Relaxed structures: In5GaTe4Se2

In In5GaTe4Se2, one In atom in 15 (site 4 of 5) was replaced by Si or Pb. All runs used one cell of 36 atoms, in which the atoms and the lattice relaxed.

In5GaTe4Se2 (P3m1), relaxed in HSE06:
{"group": "P3m1", "cell": {"a": 4.274, "c": 21.116}, "sites": [["Ga", "1c", "2/3", "1/3", 0.3408], ["In", "1a", 0, 0, 0.4882], ["In", "1a", 0, 0, 0.9952], ["In", "1b", "1/3", "2/3", 0.1712], ["In", "1b", "1/3", "2/3", 0.6645], ["In", "1c", "2/3", "1/3", 0.8407], ["Se", "1b", "1/3", "2/3", 0.4195], ["Se", "1b", "1/3", "2/3", 0.9162], ["Te", "1a", 0, 0, 0.2507], ["Te", "1a", 0, 0, 0.749], ["Te", "1c", "2/3", "1/3", 0.0834], ["Te", "1c", "2/3", "1/3", 0.5806]]}

Si substituting for In (site 4 of 5) in In5GaTe4Se2 (P3m1), 1 in 15, relaxed in r2SCAN:
{"group": "P31m", "cell": {"a": 7.392, "c": 21.049}, "sites": [["Ga", "3c", 0, 0.6704, 0.341], ["In", "1a", 0, 0, 0.1739], ["In", "2b", "1/3", "2/3", 0.1739], ["In", "2b", "1/3", "2/3", 0.6611], ["In", "3c", 0, 0.3317, 0.9968], ["In", "3c", 0, 0.3373, 0.4885], ["In", "3c", 0, 0.6605, 0.8391], ["Se", "1a", 0, 0, 0.4173], ["Se", "1a", 0, 0, 0.9215], ["Se", "2b", "1/3", "2/3", 0.418], ["Se", "2b", "1/3", "2/3", 0.9234], ["Si", "1a", 0, 0, 0.6678], ["Te", "3c", 0, 0.3181, 0.7403], ["Te", "3c", 0, 0.3336, 0.2565], ["Te", "3c", 0, 0.6664, 0.0847], ["Te", "3c", 0, 0.6722, 0.5755]]}

Si substituting for In (site 4 of 5) in In5GaTe4Se2 (P3m1), 1 in 15, relaxed in PBEsol:
{"group": "P31m", "cell": {"a": 7.314, "c": 20.651}, "sites": [["Ga", "3c", 0, 0.6704, 0.342], ["In", "1a", 0, 0, 0.1739], ["In", "2b", "1/3", "2/3", 0.1738], ["In", "2b", "1/3", "2/3", 0.6629], ["In", "3c", 0, 0.3306, 0.9951], ["In", "3c", 0, 0.3381, 0.4877], ["In", "3c", 0, 0.66, 0.8379], ["Se", "1a", 0, 0, 0.4146], ["Se", "1a", 0, 0, 0.9166], ["Se", "2b", "1/3", "2/3", 0.4136], ["Se", "2b", "1/3", "2/3", 0.9183], ["Si", "1a", 0, 0, 0.6628], ["Te", "3c", 0, 0.3198, 0.7457], ["Te", "3c", 0, 0.3341, 0.2583], ["Te", "3c", 0, 0.6661, 0.0843], ["Te", "3c", 0, 0.6793, 0.5807]]}

Pb substituting for In (site 4 of 5) in In5GaTe4Se2 (P3m1), 1 in 15, relaxed in r2SCAN:
{"group": "P31m", "cell": {"a": 7.444, "c": 21.067}, "sites": [["Ga", "3c", 0, 0.6646, 0.3393], ["In", "1a", 0, 0, 0.1732], ["In", "2b", "1/3", "2/3", 0.173], ["In", "2b", "1/3", "2/3", 0.6632], ["In", "3c", 0, 0.3312, 0.4845], ["In", "3c", 0, 0.3339, 0.997], ["In", "3c", 0, 0.6688, 0.842], ["Pb", "1a", 0, 0, 0.6642], ["Se", "1a", 0, 0, 0.4138], ["Se", "1a", 0, 0, 0.9228], ["Se", "2b", "1/3", "2/3", 0.4134], ["Se", "2b", "1/3", "2/3", 0.923], ["Te", "3c", 0, 0.3339, 0.2542], ["Te", "3c", 0, 0.3409, 0.7539], ["Te", "3c", 0, 0.6605, 0.5724], ["Te", "3c", 0, 0.6665, 0.0838]]}

Pb substituting for In (site 4 of 5) in In5GaTe4Se2 (P3m1), 1 in 15, relaxed in PBEsol:
{"group": "P31m", "cell": {"a": 7.357, "c": 20.79}, "sites": [["Ga", "3c", 0, 0.6656, 0.3399], ["In", "1a", 0, 0, 0.1739], ["In", "2b", "1/3", "2/3", 0.1738], ["In", "2b", "1/3", "2/3", 0.6626], ["In", "3c", 0, 0.3312, 0.4833], ["In", "3c", 0, 0.3339, 0.9972], ["In", "3c", 0, 0.6691, 0.8422], ["Pb", "1a", 0, 0, 0.6632], ["Se", "1a", 0, 0, 0.4097], ["Se", "1a", 0, 0, 0.9222], ["Se", "2b", "1/3", "2/3", 0.4093], ["Se", "2b", "1/3", "2/3", 0.9224], ["Te", "3c", 0, 0.3335, 0.257], ["Te", "3c", 0, 0.3409, 0.7543], ["Te", "3c", 0, 0.6601, 0.5721], ["Te", "3c", 0, 0.6667, 0.0856]]}
